Crystal record: NiAgBi4 (P4/mmm)

NiAgBi4 was modelled from NiAgSn4 (P4/mmm) by replacing Sn by Pb, then replacing Pb by Bi.

We optimised the atoms and lattice with plane-wave r2SCAN in our DFT code, keeping the symmetry. For comparison we relaxed it with the hybrid HSE06 (our DFT code), PBEsol (our DFT code) and the machine-learned potential MACE-MPA-0.

Computing times, on virtual CPUs of a shared AMD EPYC server
Method | k-points | One run
r2SCAN (our DFT code) | 8×8×5 | 62 s on 1 CPU
r2SCAN (VASP) | 8×8×5 | not given
PBEsol (our DFT code) | 8×8×5 | 41 s on 1 CPU
OFR2 (VASP) | 8×8×5 | not given
r2SCAN+rVV10 (our DFT code) | 8×8×5 | 1.9 min on 2 CPUs
HSE06 (our DFT code) | 7×7×4 | 80 s on 4 CPUs
MACE-MPA-0 | n/a | under 1 s on 1 CPU
PBEsol+DMFT (w2dynamics) | 8×8×6 | not given
One run is the wall time to compute the 6-atom cell from scratch, at fixed geometry with those k-points, plus any analysis of its bands, orbitals and charges, which differs between methods. DMFT's k-points and times are for primitive cells, which can have fewer atoms, and one run covers its bands and all the iterations of its loop.

The properties listed below are for a state with no moment on Ni. HSE06 tends to make a metal's bands too wide and its moments too large, so a GGA is often nearer to measurement. The density of states is a broadened average over interpolated bands, and can be 20% or more from the value at the Fermi level itself.

The crystal is tetragonal, P4/mmm (No. 123), with a = 4.786 Å, c = 6.992 Å. Its sites are Ni 1a (0, 0, 0); Ag 1d (1/2, 1/2, 1/2); Bi 4i (0, 1/2, 0.231).

Formation energy (eV/atom): r2SCAN gives 0.108, HSE06 gives 0.050, PBEsol gives 0.028, MACE-MPA-0 gives 0.049
Volume per atom (Å³): r2SCAN gives 26.70, HSE06 gives 26.51, PBEsol gives 25.88, MACE-MPA-0 gives 27.27
Bulk modulus (GPa): HSE06 gives 66, PBEsol gives 72, MACE-MPA-0 gives 55
Density of states at E_F (states/eV per atom): r2SCAN gives 0.39, HSE06 gives 0.38, PBEsol gives 0.38
Highest phonon at Γ (cm⁻¹): r2SCAN gives 110, HSE06 gives 109, PBEsol gives 116, MACE-MPA-0 gives 105

It has no band gap in r2SCAN, and the states at the Fermi level are mainly Bi p and Ni d. It has none in HSE06 either. Dynamical mean-field theory (PBEsol+DMFT in w2dynamics; U = 8.5 eV and J = 0.93 eV on Ni d) describes the paramagnet at 600 K. Such results depend on U and J. The paramagnet is a Fermi liquid. It has a mass enhancement of 1.1 and no large unscreened d moment.

At 0 K, r2SCAN finds no imaginary vibration at the zone centre. In r2SCAN it is unstable against its elements.